Relaxed structures from a DFT study of La on Ti's site in SrTiO3 (Pm-3m)

They can include metastable forms and reference structures, such as a clean host or a free molecule. Learned potentials proposed many of the starting structures, and made any amorphous part.

A periodic cell (LaO36Sr12Ti11, charge -1), relaxed in r2SCAN:
60
Lattice="3.9067 7.8133 3.9067 3.9067 3.9067 -7.8133 -3.9067 7.8133 -3.9067" pbc="T T T"
La 1.94 13.649 -9.765
O 0.039 9.934 -9.665
Sr 3.832 7.85 -7.832
O 2.142 9.754 -7.819
Sr -0.078 11.642 -7.767
Sr 3.924 15.746 -7.708
O 1.441 13.634 -7.59
O 3.667 5.574 -6.31
O 0.068 9.605 -6.154
O 3.867 13.562 -6.114
Ti 1.915 5.857 -5.889
O 2.134 7.812 -5.857
Ti -1.964 9.746 -5.882
Ti 1.934 9.788 -5.87
Ti 5.815 9.799 -5.878
Ti 5.833 13.674 -5.86
O 2.105 15.646 -5.865
O 5.455 8.027 -5.761
O 1.772 11.726 -5.791
Ti 1.927 13.688 -5.837
O 5.726 15.589 -5.845
O -0.023 6.029 -5.731
O 3.869 10.061 -5.731
O -1.473 9.792 -4.126
Sr 0.082 7.765 -3.981
O 5.535 13.673 -3.958
O 2.13 5.89 -3.917
O 1.8 9.734 -3.891
O 5.988 9.859 -3.886
Sr 3.89 11.736 -3.899
Sr 0.067 11.776 -3.936
O 2.087 13.683 -3.881
Sr 3.871 15.61 -3.925
Sr 3.822 7.867 -3.836
O 0.067 5.537 -2.087
O 3.938 9.611 -2.076
O -0.019 13.525 -2.055
O 2.161 3.899 -2.006
Ti 1.958 5.822 -1.952
O -1.46 7.578 -1.994
Ti 5.833 9.802 -1.966
O 2.206 11.74 -2.001
Ti 1.97 13.636 -1.951
O 1.807 15.615 -1.965
Ti -1.924 5.823 -1.942
O 1.776 7.814 -1.94
Ti 1.976 9.759 -1.923
O 5.627 11.712 -1.887
O 0.034 2.074 -1.727
O 3.849 6.022 -1.636
O 0.224 10.109 -1.586
O 1.765 5.846 0.018
Sr 0.064 7.756 0.03
Sr 3.929 7.837 0.021
O 2.238 9.764 0.034
O 5.745 9.76 -0.024
Sr 3.905 11.689 -0.009
O 1.831 13.611 -0.007
O 2.092 7.852 1.923
Sr 3.866 7.708 3.766

A periodic cell (LaO36Sr12Ti11, charge +1), relaxed in r2SCAN:
60
Lattice="3.9067 7.8133 3.9067 3.9067 3.9067 -7.8133 -3.9067 7.8133 -3.9067" pbc="T T T"
Ti 1.774 9.63 -9.758
La 1.955 13.254 -9.752
O 0.027 10.169 -9.645
O 2.067 9.887 -7.85
Sr 3.904 7.802 -7.778
Sr 3.856 15.629 -7.824
Sr -0.187 11.706 -7.637
Sr 4.077 11.657 -7.635
O 1.558 13.678 -7.617
O 3.701 5.686 -6.255
O 0.009 9.749 -6.05
O 3.886 13.607 -6.082
Ti 1.908 5.844 -5.895
O 2.017 7.841 -5.95
Ti -2.018 9.76 -5.87
Ti 1.952 9.822 -5.904
O 5.713 7.838 -5.806
O 3.894 9.866 -5.757
O 1.895 11.738 -5.774
Ti 5.849 13.618 -5.845
Ti 2.008 13.698 -5.819
O 5.71 15.637 -5.797
O 2.132 15.67 -5.82
O -0.056 6.001 -5.704
O -0.026 13.715 -5.59
Sr 0.187 7.892 -4.171
O -1.669 9.887 -4.071
O 5.544 13.646 -3.953
O 2.123 5.957 -3.924
Sr 3.885 7.875 -3.939
O 1.868 9.743 -3.902
O 5.966 9.787 -3.892
Sr 0.053 11.714 -3.866
Sr 3.867 11.691 -3.903
O 2.076 13.716 -3.866
Sr 3.852 15.611 -3.846
O -0.063 5.929 -2.136
O -0.791 7.214 -2.059
O 3.943 9.642 -2.069
O -0.023 13.584 -2.075
O 1.816 4.003 -2.049
Ti 5.793 9.796 -1.953
O 2.126 11.75 -1.97
Ti 2.079 5.91 -1.931
O 1.908 7.823 -1.886
Ti 1.973 9.764 -1.926
O 5.63 11.737 -1.914
Ti 1.953 13.651 -1.939
O 1.836 15.657 -1.931
O -0.036 2.025 -1.748
O 0.168 9.982 -1.729
O 1.772 5.819 0.001
Sr 3.928 7.826 0.024
O 2.171 9.814 0.034
O 5.736 9.782 -0.012
Sr 3.883 11.738 -0.024
O 1.728 13.649 0.032
Ti 1.937 5.75 1.936
O 2.02 7.823 1.92
Sr 3.748 7.711 3.731

A periodic cell (LaO36Sr12Ti11, atomic moments summing to 0.9 μB), relaxed in r2SCAN:
60
Lattice="3.9067 7.8133 3.9067 3.9067 3.9067 -7.8133 -3.9067 7.8133 -3.9067" pbc="T T T"
Ti 1.877 9.685 -9.756
O 0.049 10.094 -9.668
La 1.93 13.455 -9.725
Sr -0.033 7.816 -7.781
Sr 3.873 7.842 -7.809
O 2.08 9.776 -7.824
Sr 3.892 15.698 -7.764
Sr -0.135 11.672 -7.678
O 1.458 13.709 -7.572
O 3.664 5.64 -6.324
O 0.021 9.68 -6.079
O 3.872 13.568 -6.122
Ti 1.905 5.861 -5.883
O 2.074 7.825 -5.887
Ti -1.994 9.75 -5.874
Ti 1.944 9.808 -5.881
O 5.604 7.925 -5.816
O 1.822 11.734 -5.811
Ti 1.987 13.706 -5.815
Ti 5.84 13.657 -5.845
O 5.699 15.622 -5.845
O 2.152 15.669 -5.819
O -0.04 6.042 -5.721
O 3.882 9.953 -5.741
O -1.606 9.83 -4.095
Sr 0.139 7.834 -4.049
O 5.521 13.677 -3.968
O 2.142 5.916 -3.921
Sr 3.848 7.913 -3.904
O 1.841 9.75 -3.903
O 5.976 9.814 -3.893
Sr 0.051 11.741 -3.899
Sr 3.876 11.717 -3.915
O 2.088 13.693 -3.875
O 0.023 5.627 -2.081
O 3.947 9.607 -2.064
O -0.018 13.547 -2.064
O 1.987 3.957 -2.007
O -1.156 7.459 -2.017
Ti 5.812 9.809 -1.958
O 2.207 11.747 -1.987
O 1.805 15.639 -1.969
Ti 2.044 5.899 -1.937
O 1.822 7.819 -1.937
Ti 1.968 9.785 -1.922
O 5.611 11.731 -1.922
Ti 1.971 13.646 -1.939
O -0.02 2.063 -1.757
O 0.193 10.107 -1.711
O 3.866 5.975 -1.638
O 1.78 5.857 0.014
Sr 3.927 7.843 0.024
O 2.183 9.785 0.018
O 5.748 9.794 -0.023
Sr 3.899 11.715 -0.017
O 1.782 13.62 -0.004
Sr 0.124 7.729 0.091
Ti 1.937 5.831 1.933
O 2.052 7.841 1.926
Sr 3.821 7.708 3.746

A periodic cell (LaO36Sr12Ti11, charge +1), relaxed in r2SCAN:
60
Lattice="3.9067 7.8133 3.9067 3.9067 3.9067 -7.8133 -3.9067 7.8133 -3.9067" pbc="T T T"
O 1.699 11.554 -9.911
O 1.994 7.8 -9.714
O 2.053 15.788 -9.557
Sr -0.013 11.724 -7.857
O 2.046 9.814 -7.788
O 1.763 13.475 -7.669
Sr 3.909 15.857 -7.669
Sr 3.889 11.503 -7.599
O -0.069 9.866 -6.119
Ti -1.95 9.761 -5.967
O 1.824 15.647 -5.997
O 3.842 5.993 -5.948
O 1.792 7.826 -5.915
Ti 1.902 9.758 -5.874
O 5.71 11.769 -5.942
Ti 1.971 13.711 -5.856
O 3.875 13.777 -5.887
O 2.01 3.929 -5.777
Ti 2.029 5.857 -5.836
O -1.903 7.84 -5.819
Ti 5.894 9.817 -5.817
Ti 5.845 13.693 -5.755
O 3.818 9.702 -5.66
O 1.986 11.693 -5.679
O 3.859 17.435 -5.714
Sr 0.001 7.577 -4.095
O -1.975 9.977 -4.128
Sr 0.003 11.873 -4.067
Sr 3.957 7.723 -3.954
Sr 0.015 3.936 -3.938
O 1.969 5.963 -3.925
O 1.403 9.67 -3.875
O 5.989 9.976 -3.896
Sr 3.943 11.793 -3.924
O 5.812 13.621 -3.917
O 1.948 13.794 -3.904
Sr 3.883 15.614 -3.884
Ti 2.068 9.749 -2.164
O 3.868 9.872 -2.215
O 1.836 3.967 -2.134
O 1.773 11.709 -2.135
Ti 1.949 5.862 -1.958
O -0.036 5.979 -2.016
La -1.492 9.719 -1.976
Ti 5.907 9.794 -1.968
Ti 1.937 13.633 -1.995
O 3.854 13.572 -1.955
O -0.026 13.837 -2.032
Ti -1.918 5.832 -1.944
O 1.982 7.861 -1.942
O 3.833 5.851 -1.849
O 0.618 9.767 -0.767
Sr 0.024 0.058 -0.063
O 5.638 9.714 -0.095
O 1.923 9.872 -0.082
Sr 0.011 3.905 0.008
O 1.812 5.796 0.016
Sr 3.897 7.796 -0.029
O 1.899 13.56 -0.029
O 3.807 9.703 1.833

A periodic cell (LaO78Sr26Ti25, charge -1), relaxed in r2SCAN:
130
Lattice="11.72 3.9067 0 0 11.72 -3.9067 3.9067 0 11.72" pbc="T T T"
O 7.869 13.452 -2.105
O 3.977 9.424 -2.026
Ti 5.835 9.75 -1.956
Ti 9.766 9.797 -1.959
O 2.443 11.475 -2.014
O 5.692 11.706 -1.953
Ti 9.755 13.694 -1.957
O 1.803 7.773 -1.948
Ti 1.957 9.713 -1.948
O 7.839 9.911 -1.877
O 9.967 11.725 -1.946
O 11.756 13.873 -1.857
O 2.429 2.002 -0.239
Sr 4.008 3.976 -0.073
O 5.716 1.946 -0.01
Sr 7.816 3.891 -0.039
O 1.87 5.868 -0.002
O 5.99 5.87 -0.007
O 9.46 5.871 -0.024
Sr 3.935 7.799 0.013
Sr 7.812 7.837 0.014
Sr 11.662 7.885 -0.035
O 2.069 9.759 0.01
O 5.804 9.752 -0.005
O 9.86 9.788 0.01
Sr 3.999 11.637 0.049
Sr 7.843 11.695 -0.003
Sr 11.722 11.731 -0.003
O 9.673 13.669 0.009
O 11.493 5.571 1.548
O 11.744 13.564 1.833
O 6.173 3.936 1.918
O 3.91 5.678 1.859
O 5.703 7.82 1.95
O 7.825 9.637 1.881
Ti 1.969 9.767 1.95
O 5.984 11.72 1.927
La 1.967 1.937 1.961
Ti 5.917 1.95 1.958
O 9.504 3.891 1.994
O 1.536 4.14 2.033
Ti 5.905 5.834 1.958
Ti 1.978 5.912 1.951
Ti 9.737 5.852 1.955
O 9.956 7.836 1.956
O 2.132 7.856 1.955
Ti 5.889 9.735 1.964
Ti 9.819 9.773 1.957
O 3.93 9.914 2.047
O 11.689 10.091 2.035
O 9.586 11.743 1.968
Ti 9.755 13.646 1.984
O 7.793 6.096 2.113
O 4.164 2.306 2.301
O 6.175 1.939 3.928
Sr 7.835 3.92 3.948
O 5.741 5.849 3.904
O 2.071 5.948 3.942
O 9.956 5.868 3.918
Sr 3.935 7.829 3.91
Sr 7.835 7.838 3.933
O 5.966 9.763 3.894
O 9.705 9.763 3.915
Sr 3.91 11.705 3.904
Sr 7.802 11.682 3.867
Sr 11.741 11.742 3.937
O 13.581 13.627 3.925
O 10.008 13.679 3.894
Sr 11.641 3.828 4.001
Sr 3.961 4.034 4.023
Sr 11.673 7.878 4.005
O 13.213 5.809 4.154
O 3.911 1.867 5.633
O 7.82 5.786 5.726
Ti 5.884 1.941 5.833
O 5.968 7.81 5.804
O 3.926 9.673 5.754
O 11.735 9.696 5.796
O 5.786 11.703 5.834
Ti 9.734 13.676 5.83
O 5.777 3.914 5.865
O 9.866 3.914 5.864
Ti 5.908 5.873 5.866
Ti 9.824 5.859 5.895
Ti 13.7 5.854 5.923
O 9.696 7.819 5.864
O 13.778 7.832 5.884
Ti 5.859 9.757 5.857
O 7.832 9.839 5.927
Ti 9.782 9.766 5.86
Ti 13.701 9.777 5.865
O 9.871 11.715 5.86
O 13.597 11.726 5.928
Ti 13.65 13.659 5.853
O 13.594 3.899 5.968
O 3.921 5.955 5.973
O 11.746 13.752 5.99
O 7.837 2.081 6.058
O 11.683 5.952 6.211
Sr 3.877 11.597 7.693
Sr 7.889 11.658 7.71
O 5.672 1.926 7.763
Sr 3.927 3.925 7.823
Sr 7.819 3.93 7.804
Sr 11.738 3.879 7.824
O 5.987 5.904 7.8
O 9.548 5.86 7.829
Sr 3.91 7.796 7.81
Sr 7.818 7.79 7.783
O 5.779 9.686 7.786
O 9.862 9.776 7.811
O 13.601 9.773 7.832
Sr 11.728 11.697 7.79
O 13.823 13.692 7.821
O 13.895 5.896 7.867
Sr 11.76 7.854 7.854
O 7.88 1.858 9.431
O 11.725 5.729 9.553
Ti 5.852 1.959 9.713
O 5.976 3.917 9.667
O 3.919 5.715 9.678
Ti 9.8 5.885 9.74
O 9.694 3.903 9.768
O 13.789 3.901 9.762
Ti 5.871 5.856 9.773
Ti 13.662 5.869 9.799
O 9.996 7.792 9.756
O 13.576 7.819 9.801
O 7.824 5.977 9.898
O 3.931 2.041 9.992

A periodic cell (LaO78Sr26Ti25, charge +1), relaxed in r2SCAN:
130
Lattice="11.72 3.9067 0 0 11.72 -3.9067 3.9067 0 11.72" pbc="T T T"
O 3.865 9.819 -2.079
O 7.885 13.493 -2.095
Ti 1.781 9.629 -1.953
Ti 6.022 9.823 -1.964
Ti 9.874 9.775 -1.97
O 3.154 11.114 -2.041
O 10.014 11.754 -1.95
Ti 9.728 13.683 -1.971
O 1.778 7.82 -1.913
O 7.858 9.873 -1.872
O 5.816 11.726 -1.943
O 11.769 14.117 -1.881
O 2.303 2.003 -0.205
Sr 3.968 3.911 -0.012
Sr 7.797 3.896 -0.049
O 1.843 5.818 -0.021
O 9.506 5.839 -0.047
O 5.98 5.912 -0.024
Sr 3.941 7.787 0.044
Sr 7.835 7.815 0.012
Sr 11.73 7.781 0.008
O 5.801 9.759 -0.021
O 9.881 9.799 -0.007
O 2.018 9.863 -0.034
Sr 7.879 11.719 0.021
O 9.702 13.676 -0.003
Sr 11.714 11.656 0.087
Sr 4.104 11.665 0.2
O 11.538 5.672 1.594
O 3.922 5.746 1.831
O 11.738 13.618 1.842
La 2.006 1.541 1.948
O 6.122 3.932 1.905
Ti 1.973 5.777 1.938
O 2.055 7.833 1.885
O 9.884 7.819 1.915
Ti 1.972 9.73 1.933
O 7.831 9.683 1.86
Ti 9.805 9.717 1.945
O 5.956 11.719 1.937
Ti 5.909 1.951 1.951
O 1.809 3.941 1.989
O 9.512 3.908 1.961
Ti 5.897 5.836 1.952
Ti 9.723 5.816 1.951
O 5.752 7.822 1.954
Ti 5.902 9.722 1.963
O 3.925 9.851 2.021
O 11.723 9.891 2.046
O 9.701 11.728 1.971
Ti 9.777 13.642 1.974
O 7.789 6.067 2.082
O 4.12 2.231 2.201
Sr 7.829 11.675 3.85
O 6.12 1.956 3.917
Sr 7.825 3.928 3.934
O 5.74 5.845 3.9
O 2.071 5.904 3.905
O 9.917 5.87 3.903
Sr 3.913 7.806 3.877
Sr 7.831 7.822 3.927
Sr 11.728 7.807 3.912
O 9.689 9.73 3.896
O 5.967 9.764 3.891
Sr 3.911 11.696 3.894
Sr 11.745 11.703 3.889
O 13.582 13.608 3.896
O 9.979 13.71 3.887
Sr 3.929 3.962 3.954
O 1.608 1.894 4.093
Sr 11.589 3.861 4.101
O 3.923 1.921 5.691
O 7.807 5.856 5.727
O 3.908 9.744 5.726
O 11.739 9.71 5.746
Ti 5.912 1.956 5.846
O 5.885 7.826 5.828
Ti 9.819 9.75 5.825
Ti 13.7 9.741 5.839
Ti 5.858 9.75 5.849
O 5.826 11.709 5.819
O 9.861 11.718 5.79
Ti 13.658 13.64 5.812
Ti 9.779 13.699 5.8
O 5.842 3.917 5.874
O 9.791 3.916 5.863
Ti 13.704 5.826 5.912
Ti 5.893 5.864 5.856
Ti 9.8 5.867 5.894
O 9.737 7.819 5.878
O 13.723 7.825 5.867
O 7.824 9.793 5.93
O 13.637 11.72 5.881
O 7.846 2.002 6.023
O 13.648 3.902 5.973
O 3.912 5.894 5.955
O 11.743 13.726 5.961
O 11.685 5.89 6.126
Sr 8.004 11.726 7.505
Sr 15.474 15.55 7.619
Sr 3.888 7.76 7.732
Sr 11.761 11.729 7.745
O 5.711 1.937 7.762
Sr 3.929 3.889 7.788
Sr 7.838 3.91 7.788
Sr 11.751 3.9 7.83
O 5.979 5.933 7.805
O 9.551 5.873 7.819
O 13.832 5.917 7.846
Sr 7.83 7.815 7.755
Sr 11.759 7.839 7.801
O 5.71 9.762 7.816
O 9.886 9.824 7.794
O 13.585 9.788 7.818
O 13.814 13.68 7.803
O 7.875 1.871 9.49
O 3.933 5.737 9.645
O 11.679 5.887 9.57
Ti 5.865 1.916 9.695
O 5.953 3.91 9.653
O 13.694 3.917 9.714
Ti 9.773 5.898 9.747
O 9.703 7.893 9.718
O 9.718 3.933 9.761
Ti 5.904 5.778 9.762
Ti 13.662 5.888 9.774
O 13.617 7.837 9.794
O 3.918 2.005 9.917
O 7.793 5.953 9.897
O 9.674 1.943 11.691

A periodic cell (LaO78Sr26Ti25, atomic moments summing to 0.9 μB), relaxed in r2SCAN:
130
Lattice="11.72 3.9067 0 0 11.72 -3.9067 3.9067 0 11.72" pbc="T T T"
O 7.888 13.461 -2.1
O 1.781 7.8 -1.957
O 3.952 9.496 -2.03
Ti 1.884 9.666 -1.951
Ti 5.96 9.804 -1.956
Ti 9.84 9.794 -1.965
O 2.783 11.354 -2.003
O 5.736 11.714 -1.958
Ti 9.743 13.696 -1.966
O 7.852 9.913 -1.878
O 10.021 11.744 -1.943
O 11.792 14.031 -1.877
O 2.359 1.982 -0.226
Sr 3.973 3.937 -0.029
Sr 7.812 3.896 -0.049
O 1.852 5.868 -0.016
O 5.989 5.881 -0.02
O 9.461 5.862 -0.047
Sr 3.941 7.798 0.03
Sr 7.822 7.827 0.009
Sr 11.704 7.838 -0.012
O 2.025 9.758 0.003
O 5.824 9.765 -0.01
O 9.876 9.79 -0.002
Sr 7.872 11.72 0.018
Sr 11.73 11.703 0.044
O 9.705 13.678 -0.002
Sr 4.065 11.624 0.114
O 11.502 5.641 1.513
O 3.926 5.717 1.841
O 11.737 13.587 1.849
O 6.177 3.936 1.914
Ti 1.98 5.858 1.944
O 2.099 7.834 1.946
O 5.732 7.822 1.94
O 9.929 7.83 1.938
O 7.835 9.661 1.874
Ti 1.974 9.752 1.94
O 5.968 11.719 1.937
La 1.968 1.751 1.977
Ti 5.911 1.966 1.961
O 9.513 3.903 1.97
O 1.709 4.032 1.985
Ti 5.909 5.84 1.952
Ti 9.733 5.84 1.958
Ti 5.901 9.729 1.972
Ti 9.812 9.746 1.952
O 3.93 9.876 2.03
O 11.717 9.977 2.045
O 9.65 11.732 1.965
Ti 9.768 13.647 1.986
O 7.799 6.093 2.098
O 4.144 2.32 2.209
O 6.14 1.938 3.908
Sr 7.837 3.924 3.942
O 5.74 5.849 3.895
O 2.072 5.905 3.923
O 9.955 5.865 3.908
Sr 3.929 7.816 3.897
Sr 7.839 7.831 3.934
O 9.703 9.749 3.905
O 5.974 9.757 3.889
Sr 3.91 11.697 3.896
Sr 7.822 11.677 3.866
Sr 11.746 11.727 3.908
O 13.583 13.63 3.911
O 9.985 13.689 3.892
Sr 3.949 4.011 3.988
Sr 11.705 7.871 3.952
Sr 11.615 3.84 4.072
O 13.215 5.837 4.147
O 3.91 1.889 5.641
O 7.813 5.818 5.712
O 3.919 9.709 5.731
Ti 5.893 1.947 5.839
O 5.932 7.815 5.815
O 11.74 9.703 5.769
Ti 9.806 9.764 5.846
O 5.797 11.706 5.806
O 9.868 11.717 5.829
Ti 9.754 13.684 5.826
Ti 13.66 13.651 5.829
O 5.806 3.912 5.852
O 9.827 3.911 5.865
O 13.618 3.894 5.949
Ti 13.707 5.844 5.923
Ti 5.908 5.867 5.856
Ti 9.82 5.868 5.903
O 9.721 7.818 5.867
O 13.754 7.827 5.897
Ti 5.865 9.755 5.859
O 7.832 9.817 5.928
Ti 13.708 9.759 5.856
O 13.616 11.722 5.889
O 7.837 2.039 6.032
O 3.918 5.925 5.965
O 11.744 13.739 5.97
O 11.675 5.911 6.198
Sr 7.952 11.683 7.636
Sr 15.54 15.529 7.644
O 5.682 1.945 7.753
Sr 3.935 3.91 7.805
Sr 7.828 3.914 7.792
Sr 11.75 3.886 7.83
O 5.991 5.909 7.797
O 9.526 5.867 7.822
Sr 3.912 7.781 7.766
Sr 7.83 7.802 7.766
Sr 11.766 7.848 7.83
O 5.747 9.724 7.786
O 9.881 9.801 7.801
O 13.596 9.796 7.825
Sr 11.755 11.719 7.763
O 13.828 13.679 7.811
O 13.873 5.891 7.855
O 7.872 1.859 9.459
O 11.695 5.806 9.543
Ti 5.866 1.935 9.706
O 5.975 3.916 9.673
O 13.739 3.909 9.744
O 3.926 5.715 9.657
Ti 9.791 5.879 9.74
O 9.867 7.841 9.738
O 9.695 3.917 9.761
Ti 5.9 5.82 9.765
Ti 13.669 5.884 9.793
O 13.587 7.831 9.782
O 7.807 5.981 9.903
O 3.921 2.031 9.951
O 9.658 1.947 11.695

A periodic cell (LaO36Sr12Ti11, charge +1), relaxed in HSE06:
60
Lattice="3.9067 7.8133 3.9067 3.9067 3.9067 -7.8133 -3.9067 7.8133 -3.9067" pbc="T T T"
Ti 1.766 9.628 -9.761
La 1.963 13.269 -9.755
O 0.032 10.155 -9.653
Sr 3.896 7.796 -7.778
O 2.056 9.873 -7.845
Sr 3.868 15.628 -7.823
Sr 4.087 11.646 -7.63
Sr -0.191 11.692 -7.638
O 1.58 13.678 -7.603
O 3.692 5.685 -6.228
O 3.882 13.602 -6.061
O 0.011 9.751 -6.038
Ti 1.911 5.833 -5.894
O 2.01 7.841 -5.945
Ti -2.019 9.751 -5.867
Ti 1.955 9.821 -5.912
O 5.719 7.851 -5.805
O 3.896 9.861 -5.772
O 1.9 11.733 -5.773
Ti 5.854 13.615 -5.843
Ti 2.019 13.693 -5.821
O 5.708 15.646 -5.802
O 2.125 15.67 -5.817
O -0.065 6.004 -5.715
Sr 0.197 7.881 -4.172
O -1.685 9.898 -4.084
O 5.568 13.651 -3.955
O 2.099 5.953 -3.924
Sr 3.877 7.871 -3.934
O 1.883 9.737 -3.9
O 5.96 9.788 -3.893
Sr 0.064 11.713 -3.88
Sr 3.867 11.69 -3.901
O 2.054 13.711 -3.864
Sr 3.851 15.6 -3.84
O -0.087 5.974 -2.12
O -0.803 7.222 -2.055
O 3.952 9.65 -2.06
O -0.03 13.591 -2.066
O 1.822 4.013 -2.049
Ti 5.78 9.788 -1.951
O 2.125 11.756 -1.969
Ti 2.087 5.907 -1.927
O 1.923 7.825 -1.89
Ti 1.973 9.76 -1.926
O 5.631 11.738 -1.92
Ti 1.954 13.643 -1.939
O 1.835 15.664 -1.941
O -0.037 2.028 -1.768
O 3.87 5.899 -1.704
O 0.188 9.995 -1.741
O 1.782 5.826 0.004
Sr 3.931 7.82 0.022
O 2.156 9.812 0.033
O 5.751 9.792 -0.016
Sr 3.885 11.735 -0.027
O 1.731 13.648 0.028
Ti 1.94 5.742 1.937
O 2.015 7.839 1.923
Sr 3.736 7.704 3.735

A periodic cell (LaO36Sr12Ti11, net moment 1 μB), relaxed in HSE06:
60
Lattice="3.9067 7.8133 3.9067 3.9067 3.9067 -7.8133 -3.9067 7.8133 -3.9067" pbc="T T T"
Ti 1.865 9.685 -9.757
O 0.056 10.091 -9.67
La 1.926 13.458 -9.727
Sr -0.034 7.816 -7.769
Sr 3.866 7.842 -7.809
O 2.067 9.768 -7.818
Sr 3.898 15.696 -7.77
Sr -0.142 11.667 -7.665
O 1.48 13.709 -7.564
O 3.654 5.645 -6.308
O 0.024 9.691 -6.064
O 3.87 13.572 -6.109
Ti 1.909 5.854 -5.881
O 2.057 7.822 -5.884
Ti -1.996 9.748 -5.868
Ti 1.941 9.807 -5.881
O 5.631 7.938 -5.815
O 3.882 9.938 -5.754
O 1.835 11.729 -5.804
Ti 2 13.704 -5.82
Ti 5.841 13.654 -5.844
O 5.706 15.626 -5.849
O 2.147 15.671 -5.815
O -0.047 6.037 -5.72
O -1.629 9.845 -4.104
Sr 0.146 7.83 -4.048
O 5.535 13.68 -3.974
O 2.129 5.917 -3.923
Sr 3.85 7.909 -3.905
O 1.858 9.744 -3.901
O 5.974 9.816 -3.89
Sr 0.059 11.741 -3.904
Sr 3.877 11.714 -3.915
O 2.077 13.691 -3.876
O 0.015 5.642 -2.079
O 3.955 9.616 -2.064
O -0.022 13.567 -2.067
O 1.978 3.964 -2.012
O -1.161 7.444 -2.013
Ti 5.8 9.806 -1.956
O 2.191 11.752 -1.989
O 1.812 15.647 -1.971
Ti 2.062 5.895 -1.935
O 1.843 7.817 -1.936
Ti 1.967 9.784 -1.916
O 5.615 11.732 -1.924
Ti 1.97 13.646 -1.938
O -0.021 2.058 -1.772
O 3.86 5.965 -1.653
O 0.205 10.091 -1.72
O 1.785 5.864 0.013
Sr 3.929 7.84 0.024
O 2.178 9.787 0.014
O 5.76 9.802 -0.025
Sr 3.897 11.714 -0.019
O 1.773 13.622 -0.013
Sr 0.131 7.722 0.097
Ti 1.937 5.823 1.93
O 2.043 7.851 1.927
Sr 3.798 7.71 3.741

A periodic cell (LaO36Sr12Ti11, charge -1), relaxed in HSE06:
60
Lattice="3.9067 7.8133 3.9067 3.9067 3.9067 -7.8133 -3.9067 7.8133 -3.9067" pbc="T T T"
La 1.941 13.651 -9.763
O 0.037 9.922 -9.669
Sr 3.828 7.862 -7.842
O 2.135 9.748 -7.822
Sr -0.086 11.635 -7.755
Sr 3.938 15.746 -7.704
O 1.477 13.632 -7.58
O 3.66 5.576 -6.277
O 0.07 9.618 -6.137
O 3.873 13.558 -6.099
Ti 1.921 5.852 -5.888
O 2.123 7.808 -5.858
Ti -1.968 9.746 -5.879
Ti 1.931 9.782 -5.871
Ti 5.813 9.795 -5.878
Ti 5.831 13.675 -5.859
O 2.1 15.643 -5.855
O 5.479 8.037 -5.769
O 1.776 11.718 -5.793
Ti 1.931 13.686 -5.839
O 5.734 15.59 -5.848
O -0.024 6.028 -5.735
O 3.865 10.045 -5.741
O -1.506 9.795 -4.136
Sr 0.089 7.763 -3.984
O 5.553 13.674 -3.959
O 2.117 5.891 -3.914
O 1.813 9.733 -3.896
O 5.981 9.856 -3.88
Sr 3.886 11.731 -3.904
Sr 0.074 11.783 -3.949
O 2.08 13.679 -3.882
Sr 3.877 15.614 -3.922
Sr 3.817 7.871 -3.829
O 0.066 5.558 -2.074
O 3.939 9.611 -2.071
O -0.018 13.535 -2.05
O 2.154 3.905 -2.011
Ti 1.957 5.823 -1.952
O -1.496 7.571 -1.996
Ti 5.828 9.798 -1.964
O 2.201 11.749 -2.001
Ti 1.975 13.638 -1.954
O 1.814 15.617 -1.968
Ti -1.927 5.83 -1.946
O 1.787 7.818 -1.941
Ti 1.973 9.765 -1.921
O 5.628 11.707 -1.892
O 0.032 2.076 -1.741
O 3.85 6.009 -1.652
O 0.235 10.098 -1.608
O 1.773 5.86 0.017
Sr 0.071 7.744 0.037
Sr 3.923 7.832 0.019
O 2.226 9.766 0.037
O 5.752 9.765 -0.024
Sr 3.909 11.695 -0.004
O 1.839 13.609 -0.015
O 2.082 7.856 1.93
Sr 3.856 7.703 3.766

A periodic cell (LaO36Sr12Ti11, net moment 1 μB), relaxed in HSE06:
60
Lattice="3.9067 7.8133 3.9067 3.9067 3.9067 -7.8133 -3.9067 7.8133 -3.9067" pbc="T T T"
Ti 1.934 9.737 -9.728
O 0.043 9.965 -9.711
La 1.927 13.615 -9.57
Sr 0.002 7.825 -7.771
Sr 3.856 7.813 -7.796
O 2.048 9.724 -7.822
Sr -0.138 11.583 -7.723
O 1.144 13.707 -7.448
O 3.667 5.642 -6.277
O 3.838 13.547 -6.23
O 0.024 9.64 -6.017
Ti 1.91 5.823 -5.87
O 2.082 7.816 -5.866
O 5.55 8.014 -5.869
Ti 1.961 9.783 -5.854
O 5.705 15.588 -5.878
O 2.17 15.654 -5.853
O -0.031 6.067 -5.776
Ti -1.953 9.733 -5.833
O 3.887 9.983 -5.808
O 1.82 11.722 -5.836
Ti 2.043 13.663 -5.774
Sr 0.053 7.809 -3.988
O -1.724 9.764 -4.039
O 5.54 13.659 -3.998
O 2.043 5.863 -3.921
Sr 3.755 7.94 -3.886
O 1.877 9.761 -3.923
O 5.973 9.839 -3.917
Sr 0.037 11.723 -3.926
Sr 3.915 11.678 -3.896
O 2.078 13.677 -3.914
O 3.959 9.597 -2.068
O 2.127 3.894 -1.989
O 0.053 5.539 -2.006
Ti 1.856 5.807 -1.975
O -1.463 7.564 -1.983
O 1.771 7.821 -1.99
O 2.236 11.761 -1.992
O 0.01 13.537 -2.03
O 1.807 15.63 -1.991
Ti 1.972 9.76 -1.904
Ti 5.835 9.751 -1.945
O 5.634 11.718 -1.928
Ti 2.002 13.631 -1.918
O -0.015 2.075 -1.808
O 0.219 10.168 -1.769
O 3.896 6.018 -1.749
O 1.943 5.888 -0.045
Sr 0.144 7.661 0.047
Sr 3.934 7.839 0.025
O 2.175 9.762 -0.018
O 5.773 9.772 -0.035
Sr 3.912 11.678 -0.002
O 1.879 13.63 -0.017
Sr 0.086 11.85 0.086
O 2.068 7.851 1.9
Ti 1.986 5.876 1.97
Ti 1.97 9.77 1.967
Sr 3.881 7.742 3.798
